Relaxed structures: MgCd2HgTe4

In MgCd2HgTe4, one Cd atom in 8 was replaced by Zn, Ga or In. All runs used one cell of 32 atoms, in which the atoms and the lattice relaxed.

Zn substituting for Cd in MgCd2HgTe4 (Amm2), 1 in 8, relaxed in r2SCAN:
32
Lattice="9.2227 0 0 -4.6113 -9.1938 0.0032 0 0.0046 -13.0147" pbc="T T T"
Hg -2.332 -9.15 -12.968
Hg 2.332 -9.15 -12.968
Mg 2.327 -4.616 -13
Mg 6.896 -4.616 -13
Te 2.304 -2.325 -11.398
Te 6.919 -2.325 -11.398
Te -2.413 -6.853 -11.291
Te 2.413 -6.853 -11.291
Cd 0 -6.909 -9.76
Zn 4.611 -6.906 -9.758
Cd 4.611 -2.32 -9.766
Cd 0 -2.232 -9.76
Te 4.611 -9.062 -8.183
Te 4.611 -4.714 -8.231
Te 0 -4.569 -8.151
Te 4.611 -0.022 -8.105
Mg -2.326 -9.182 -6.553
Mg 2.326 -9.182 -6.553
Hg 2.333 -4.616 -6.534
Hg 6.89 -4.616 -6.534
Te -2.302 -6.932 -4.891
Te 2.302 -6.932 -4.891
Te 2.305 -2.269 -4.917
Te 6.917 -2.269 -4.917
Cd 4.611 -6.879 -3.257
Cd 0 -2.352 -3.259
Cd 4.611 -2.279 -3.256
Cd 0 -6.883 -3.245
Te 0 -9.175 -1.585
Te 4.611 -4.586 -1.595
Te 0 -0.011 -1.645
Te 0 -4.618 -1.546

Zn substituting for Cd in MgCd2HgTe4 (Amm2), 1 in 8, relaxed in PBEsol:
32
Lattice="9.1452 0 0 -4.5726 -9.1132 0.0072 0 0.0102 -12.905" pbc="T T T"
Hg -2.31 -9.066 -12.858
Hg 2.31 -9.066 -12.858
Mg 2.306 -4.573 -12.889
Mg 6.839 -4.573 -12.889
Te 2.284 -2.291 -11.295
Te 6.861 -2.291 -11.295
Te -2.389 -6.798 -11.188
Te 2.389 -6.798 -11.188
Cd 0 -6.842 -9.674
Zn 4.573 -6.838 -9.674
Cd 4.573 -2.299 -9.683
Cd 0 -2.213 -9.676
Te 4.573 -4.666 -8.156
Te 4.573 -8.98 -8.122
Te 0 -4.526 -8.079
Te 4.573 -0.018 -8.049
Mg -2.307 -9.103 -6.491
Mg 2.307 -9.103 -6.491
Hg 2.312 -4.574 -6.478
Hg 6.833 -4.574 -6.478
Te 2.287 -2.258 -4.866
Te 6.858 -2.258 -4.866
Te -2.283 -6.861 -4.84
Te 2.283 -6.861 -4.84
Cd 0 -6.822 -3.216
Cd 4.573 -6.818 -3.226
Cd 0 -2.321 -3.231
Cd 4.573 -2.252 -3.226
Te 0 -9.09 -1.567
Te 4.573 -4.542 -1.594
Te 0 -0.007 -1.629
Te 0 -4.572 -1.548

Ga substituting for Cd in MgCd2HgTe4 (Amm2), 1 in 8, relaxed in r2SCAN:
32
Lattice="9.297 0 0 -4.6485 -9.2031 -0.0157 0 -0.0222 -13.0558" pbc="T T T"
Te -2.339 -6.917 -11.393
Te 2.339 -6.917 -11.393
Te 2.328 -2.37 -11.423
Te 6.969 -2.37 -11.423
Ga 4.649 -6.903 -9.872
Cd 0 -6.931 -9.778
Cd 0 -2.274 -9.811
Cd 4.649 -2.345 -9.79
Te 4.648 -9.124 -8.201
Te 4.649 -4.712 -8.199
Te 0 -4.594 -8.176
Te 4.648 -0.043 -8.115
Mg -2.331 -9.189 -6.574
Mg 2.331 -9.189 -6.574
Hg 2.319 -4.594 -6.536
Hg 6.978 -4.594 -6.536
Te -2.327 -6.937 -4.91
Te 2.327 -6.937 -4.91
Te 2.319 -2.257 -4.91
Te 6.978 -2.257 -4.91
Cd 0 -6.89 -3.287
Cd 4.649 -6.885 -3.279
Cd 0 -2.323 -3.268
Cd 4.648 -2.31 -3.28
Te -4.649 -9.204 -1.644
Te 0 -9.204 -1.648
Te 0 -4.614 -1.585
Te 4.649 -4.603 -1.588
Mg -2.325 -4.619 -0.013
Mg 2.325 -4.619 -0.013
Hg 2.326 -0.019 -0.005
Hg 6.971 -0.019 -0.005

Ga substituting for Cd in MgCd2HgTe4 (Amm2), 1 in 8, relaxed in PBEsol:
32
Lattice="9.2186 0 0 -4.6093 -9.1236 -0.0129 0 -0.0184 -12.9465" pbc="T T T"
Te -2.316 -6.863 -11.291
Te 2.316 -6.863 -11.291
Te 2.308 -2.336 -11.321
Te 6.911 -2.336 -11.321
Ga 4.609 -6.831 -9.787
Cd 0 -6.864 -9.691
Cd 0 -2.254 -9.728
Cd 4.609 -2.323 -9.711
Te 4.609 -9.042 -8.144
Te 4.609 -4.656 -8.119
Te 0 -4.549 -8.104
Te 4.609 -0.04 -8.062
Mg -2.312 -9.112 -6.516
Mg 2.312 -9.112 -6.516
Hg -2.298 -4.56 -6.479
Hg 2.298 -4.56 -6.479
Te -2.308 -6.87 -4.859
Te 2.307 -6.87 -4.859
Te 2.3 -2.249 -4.863
Te 6.918 -2.249 -4.863
Cd 0 -6.836 -3.256
Cd 4.609 -2.283 -3.252
Cd 4.609 -6.828 -3.247
Cd 0 -2.297 -3.243
Te -4.609 -9.124 -1.628
Te 0 -9.123 -1.628
Te 0 -4.573 -1.589
Te 4.609 -4.56 -1.588
Mg -2.303 -4.579 -0.014
Mg 2.303 -4.579 -0.014
Hg 2.304 -0.017 -0.005
Hg 6.914 -0.017 -0.005

In substituting for Cd in MgCd2HgTe4 (Amm2), 1 in 8, relaxed in r2SCAN:
32
Lattice="9.3648 0 0 -4.6824 -9.2249 0.0061 0 0.0087 -13.0887" pbc="T T T"
Te -2.24 -6.905 -11.486
Te 2.24 -6.905 -11.486
Te 2.344 -2.339 -11.432
Te 7.021 -2.339 -11.432
In 4.682 -6.905 -9.929
Cd 0 -2.283 -9.832
Cd 4.682 -2.296 -9.816
Cd 0 -6.917 -9.744
Te 0 -4.579 -8.163
Te 4.682 -4.615 -8.153
Te 4.682 -9.205 -8.118
Te 4.682 -0.008 -8.113
Mg -2.331 -9.211 -6.531
Mg 2.331 -9.211 -6.531
Hg -2.32 -4.61 -6.529
Hg 2.32 -4.61 -6.529
Te -2.345 -6.94 -4.887
Te 2.345 -6.94 -4.887
Te 2.343 -2.262 -4.904
Te 7.022 -2.262 -4.904
Cd 0 -6.889 -3.277
Cd 4.682 -6.883 -3.263
Cd 0 -2.295 -3.291
Cd 4.682 -2.325 -3.284
Te 0 -9.222 -1.655
Te 4.682 -9.208 -1.63
Te 0 -4.587 -1.601
Te 4.682 -4.602 -1.561
Hg 2.351 -0.073 -0.062
Hg 7.014 -0.073 -0.062
Mg -2.323 -4.602 -0.021
Mg 2.323 -4.602 -0.021

In substituting for Cd in MgCd2HgTe4 (Amm2), 1 in 8, relaxed in PBEsol:
32
Lattice="9.2831 0 0 -4.6416 -9.1395 0.0075 0 0.0106 -12.9858" pbc="T T T"
Te -2.215 -6.854 -11.394
Te 2.215 -6.854 -11.394
Te 2.324 -2.31 -11.334
Te 6.959 -2.31 -11.334
In 4.642 -6.819 -9.852
Cd 0 -2.258 -9.755
Cd 0 -6.842 -9.662
Cd 4.642 -2.277 -9.74
Te 4.642 -9.111 -8.072
Te 4.642 -4.557 -8.073
Te 0 -4.528 -8.095
Te 4.642 -0.005 -8.066
Mg -2.311 -9.125 -6.482
Mg 2.311 -9.125 -6.482
Hg -2.297 -4.577 -6.474
Hg 2.297 -4.577 -6.474
Te 2.32 -2.252 -4.862
Te 6.963 -2.252 -4.862
Te -2.325 -6.87 -4.837
Te 2.325 -6.87 -4.837
Cd 0 -2.267 -3.266
Cd 4.642 -2.295 -3.264
Cd 0 -6.833 -3.247
Cd 4.642 -6.823 -3.234
Te 4.642 -9.121 -1.612
Te 4.642 -4.554 -1.567
Te 0 -4.543 -1.606
Te 4.642 0.001 -1.644
Hg 2.329 -0.076 -0.057
Hg 6.954 -0.076 -0.057
Mg -2.303 -4.561 -0.024
Mg 2.303 -4.561 -0.024
